Relaxed structures: Au6GeBi2

Films of Au6GeBi2 with (0001) faces were cut to different thicknesses. Each has the bulk's composition, and bare surfaces. Indices refer to the conventional cell of the ordered crystal (P-3m1). The in-plane lattice was held at the bulk's, and all atoms relaxed.

Au6GeBi2 (P-3m1), relaxed in PBEsol:
{"group": "P-3m1", "cell": {"a": 5.848, "c": 6.132}, "sites": [["Au", "6i", 0.1737, 0.3474, 0.6804], ["Bi", "2d", "1/3", "2/3", 0.1394], ["Ge", "1a", 0, 0, 0]]}

The (0001) surface of Au6GeBi2 (P-3m1), 5.8 Å film, relaxed in PBEsol:
9
Lattice="5.848 0 0 -2.924 5.0645 0 0 0 16.6679" pbc="T T F"
Au 0 1.763 6.462
Au -1.397 4.183 6.462
Au 1.397 4.183 6.462
Bi 2.924 1.688 7.213
Ge 0 0 8.334
Bi 0 3.376 9.455
Au 1.527 0.882 10.206
Au 4.321 0.882 10.206
Au 2.924 3.301 10.206

The (0001) surface of Au6GeBi2 (P-3m1), 11.6 Å film, relaxed in PBEsol:
18
Lattice="5.848 0 0 -2.924 5.0645 0 0 0 22.4834" pbc="T T F"
Au 0 1.767 6.324
Au -1.394 4.181 6.324
Au 1.394 4.181 6.324
Bi 2.924 1.688 7.229
Ge 0 0 8.19
Bi 0 3.376 9.243
Au 1.524 0.88 10.121
Au 4.324 0.88 10.121
Au 2.924 3.305 10.121
Au 0 1.76 12.363
Au -1.4 4.185 12.363
Au 1.4 4.185 12.363
Bi 2.924 1.688 13.24
Ge 0 0 14.294
Bi 0 3.376 15.255
Au 1.53 0.883 16.159
Au 4.318 0.883 16.159
Au 2.924 3.298 16.159

The (0001) surface of Au6GeBi2 (P-3m1), 17.4 Å film, relaxed in PBEsol:
27
Lattice="5.848 0 0 -2.924 5.0645 0 0 0 28.299" pbc="T T F"
Au 0 1.775 6.203
Au -1.387 4.177 6.203
Au 1.387 4.177 6.203
Bi 2.924 1.688 7.153
Ge 0 0 8.04
Bi 0 3.376 9.252
Au 1.523 0.879 9.985
Au 4.325 0.879 9.985
Au 2.924 3.306 9.985
Au 0 1.758 12.211
Au -1.402 4.186 12.211
Au 1.402 4.186 12.211
Bi 2.924 1.688 13.338
Ge 0 0 14.149
Bi 0 3.376 14.961
Au 1.522 0.879 16.088
Au 4.326 0.879 16.088
Au 2.924 3.307 16.088
Au 0 1.759 18.314
Au -1.401 4.185 18.314
Au 1.401 4.185 18.314
Bi 2.924 1.688 19.047
Ge 0 0 20.259
Bi 0 3.376 21.146
Au 1.537 0.888 22.096
Au 4.311 0.888 22.096
Au 2.924 3.289 22.096
